Relaxed structures: In4P3As

In In4P3As, every P atom was replaced by N or Sb. Each began in the structure of In4P3As, and the atoms and the lattice relaxed within its symmetry.

In4N3As (Amm2), relaxed in PBE (VASP):
{"group": "Amm2", "cell": {"a": 3.705, "b": 7.622, "c": 10.808}, "sites": [["As", "2b", 0.5, 0, 0.3686], ["In", "2a", 0, 0, 0.5285], ["In", "2a", 0, 0, 0.9991], ["In", "4e", 0.5, 0.2229, 0.739], ["N", "2b", 0.5, 0, 0.8748], ["N", "4d", 0, 0.2492, 0.1255]]}
